GeZrCSn (P3m1)

GeZrCSn was derived from GeSiCSn (P3m1; itself made from SiC by substitution) by replacing Si by Ta, then replacing Ta by Zr.

VASP relaxed the cell in PBEsol, with PBE PAW potentials (C, Ge_d, Zr_sv, Sn_d), a 520 eV cutoff, Gaussian smearing of 0.1 eV. A copy was also relaxed with the machine-learned potential PET-OMat-S.

Computing times, on virtual CPUs of a shared server
Method | k-points | One run
PBEsol (VASP) | 12×12×5 | 1.7 min on 1 CPU
PET-OMat-S | n/a | under 1 s on 1 CPU
One run is the wall time to compute the 4-atom cell from scratch, at fixed geometry with those k-points, plus any analysis of its bands, orbitals and charges, which differs between methods.

A machine-learned potential finds that this structure, once disturbed, distorts and gains at least 31 meV per atom. The density of states is a broadened average over interpolated bands, and can be 20% or more from the value at the Fermi level itself. The formation energy's elemental references include diamond-cubic C. The Fermi velocity is from interpolated bands, which at times puts it 10 to 20% too low.

Property | Method and value
Formation energy (eV/atom) | PBEsol gives 0.396, PET-OMat-S gives 0.362
Volume per atom (Å³) | PBEsol gives 19.49, PET-OMat-S gives 20.18
Bulk modulus (GPa) | PET-OMat-S gives 85
Density of states at E_F (states/eV per atom) | PBEsol gives 0.53
Mean Fermi velocity (10⁵ m/s) | PBEsol gives 3.6

It has no band gap in PBEsol, and the states at the Fermi level are mainly Zr d.

At 0 K, PET-OMat-S finds it unstable, with imaginary vibration in a supercell of 64 atoms (down to 62i cm⁻¹). In PBEsol it is unstable against its elements.

data_GeZrCSn
_symmetry_space_group_name_H-M 'P3m1'
_symmetry_Int_Tables_number 156
_cell_length_a 3.41
_cell_length_b 3.41
_cell_length_c 7.739
_cell_angle_alpha 90
_cell_angle_beta 90
_cell_angle_gamma 120
loop_
_atom_site_label
_atom_site_fract_x
_atom_site_fract_y
_atom_site_fract_z
C1 0.6667 0.3333 0.1331
Zr1 0.6667 0.3333 0.4065
Ge1 0.3333 0.6667 0.6817
Sn1 0.3333 0.6667 0.0287